Relaxed structures: KBiO3

Films of KBiO3 with (11-20) faces were cut to different thicknesses. Each has the bulk's composition, and bare surfaces. The in-plane lattice was held at the bulk's, and all atoms relaxed.

The (11-20) surface of KBiO3 (R-3c), 6.0 Å film, relaxed in PBE (Quantum ESPRESSO):
20
Lattice="5.9756 -0.0027 0 -0.1417 8.5009 0 0 0 18.7284" pbc="T T F"
O 1.525 4.381 6.662
O 4.238 8.368 6.662
K -0.035 2.125 6.814
K -0.106 6.376 7.301
O 2.952 2.124 7.79
Bi 3.154 0.013 8.222
Bi 2.75 4.235 8.222
O 1.049 0.176 8.576
O 4.856 4.072 8.576
O 2.882 6.374 8.564
O 4.037 0.175 10.152
O 1.868 4.073 10.152
O -0.106 6.376 10.164
Bi 0.167 0.014 10.507
Bi 5.738 4.233 10.507
O -0.035 2.125 10.938
K 2.882 6.374 11.428
K 2.952 2.124 11.914
O 4.513 4.38 12.066
O 1.25 8.369 12.066

The (11-20) surface of KBiO3 (R-3c), 9.1 Å film, relaxed in PBE (Quantum ESPRESSO):
30
Lattice="5.9756 -0.0027 0 -0.1417 8.5009 0 0 0 21.7527" pbc="T T F"
O 1.445 4.356 6.553
O 4.318 8.393 6.553
K -0.035 2.125 7.023
O 2.952 2.124 7.608
K -0.106 6.376 7.553
Bi 3.116 0.015 8.019
Bi 2.788 4.233 8.019
O 2.882 6.374 8.176
O 1.17 0.203 8.915
O 4.735 4.045 8.915
O 4.17 0.154 9.814
O 1.734 4.094 9.814
O -0.106 6.376 10.473
K 2.882 6.374 10.837
Bi 0 0 10.876
K 2.952 2.124 10.915
Bi -0.071 4.25 10.876
O -0.035 2.125 11.28
O 4.1 4.404 11.939
O 1.664 8.344 11.939
O 1.099 4.453 12.838
O 4.664 8.295 12.838
O 2.952 2.124 13.577
Bi 3.046 4.266 13.734
Bi 2.718 8.483 13.734
O 2.882 6.374 14.145
K -0.035 2.125 14.199
K -0.106 6.376 14.73
O 1.516 0.105 15.2
O 4.389 4.143 15.2

The (11-20) surface of KBiO3 (R-3c), 12.1 Å film, relaxed in PBE (Quantum ESPRESSO):
40
Lattice="5.9756 -0.0027 0 -0.1417 8.5009 0 0 0 24.7771" pbc="T T F"
O 1.414 4.369 6.545
O 4.349 8.38 6.545
K -0.035 2.125 6.995
O 2.952 2.124 7.546
K -0.106 6.376 7.574
Bi 3.151 0.017 8.017
Bi 2.754 4.231 8.017
O 2.882 6.374 8.207
O 1.211 0.209 8.921
O 4.693 4.039 8.921
O 4.195 0.163 9.798
O 1.71 4.085 9.798
O -0.106 6.376 10.499
Bi 0.052 0.004 10.846
Bi 5.853 4.244 10.846
K 2.882 6.374 10.931
K 2.952 2.124 10.993
O -0.035 2.125 11.14
O 4.152 4.41 12.132
O 1.611 8.339 12.132
O 1.164 4.411 12.645
O 4.599 8.338 12.645
O 2.952 2.124 13.637
K -0.035 2.125 13.784
K -0.106 6.376 13.846
Bi 3.04 0.003 13.931
Bi 2.865 4.245 13.931
O 2.882 6.374 14.278
O 1.207 0.164 14.979
O 4.697 4.084 14.979
O 4.199 0.207 15.856
O 1.706 4.04 15.856
O -0.106 6.376 16.571
Bi 0.163 0.018 16.76
Bi 5.741 4.229 16.76
O -0.035 2.125 17.231
K 2.882 6.374 17.203
K 2.952 2.124 17.782
O 4.402 4.367 18.232
O 1.361 8.381 18.232
